Monoclinic Ag2Co8Ni from first principles

This crystal was built from Rh2Co8Ni (C2/m) by replacing Rh by Ag.

We optimised the atoms and lattice with plane-wave r2SCAN, keeping the symmetry. We then ran the hybrid HSE06 on the result. For comparison we relaxed it with PBEsol.

Computing times, on virtual CPUs of a shared AMD EPYC server
Method | k-points | One run
r2SCAN | 9×6×9 | 4.1 min on 2 CPUs
PBEsol | 9×6×9 | 2.4 min on 2 CPUs
HSE06 | 9×6×9 | 2.5 min on 16 CPUs
PBEsol+DMFT (w2dynamics) | 10×6×10 | not given
One run is the wall time to compute the 11-atom cell from scratch, at fixed geometry with those k-points, plus any analysis of its bands, orbitals and charges, which differs between methods. DMFT's k-points and times are for primitive cells, which can have fewer atoms, and one run covers its bands and all the iterations of its loop.

r2SCAN tends to overstate a metal's moments. HSE06 tends to make a metal's bands too wide and its moments too large, so a GGA is often nearer to measurement. The density of states is a broadened average over interpolated bands, and can be 20% or more from the value at the Fermi level itself. Bulk Ag2Co8Ni was computed with parallel spins. At its relaxed geometry under PBEsol, the lower of two antiparallel starts ends about 50 meV per magnetic atom higher, and no other order was tried.

The crystal is monoclinic (C2/m). Its primitive cell in POSCAR format:
Ag2Co8Ni
1.0
0 3.795 0
-1.6212 0 5.5101
6.37 -1.8975 -0.1219
Co Ni Ag
8 1 2
Direct
0.0783 0.4411 0.1567
0.9217 0.5589 0.8433
0.1698 0.8965 0.3396
0.8302 0.1035 0.6604
0.364 0.8644 0.728
0.636 0.1356 0.272
0.4747 0.2749 0.9494
0.5253 0.7251 0.0506
0 0 0
0.2791 0.3626 0.5583
0.7209 0.6374 0.4417

At 0 K, the machine-learned potential PET-OMat-S finds no imaginary vibration in a supercell of 22 atoms. In r2SCAN it is unstable against its elements.

Method | Formation energy (eV/atom) | Spin moment per atom (μB) | Volume per atom (Å³) | Density of states within 0.4 eV of E_F (states/eV per atom)
r2SCAN | 0.195 | 1.44 | 12.04 | 0.74
HSE06 | n/a | 1.50 | n/a | 0.32
PBEsol | 0.212 | 1.26 | 11.59 | 0.99

It has no band gap in r2SCAN, and the states at the Fermi level are mainly Co d. It has none in HSE06 either. Dynamical mean-field theory (PBEsol+DMFT in w2dynamics; U = 7.3 eV and J = 0.88 eV on Co d; U = 8.5 eV and J = 0.93 eV on Ni d) describes the paramagnet at 600 K. Such results depend on U and J. The paramagnet is a metal whose quasiparticles are damped, so its mass enhancement is rough. It has a mass enhancement of 3.4 and unscreened d moments of up to 1.3 μB.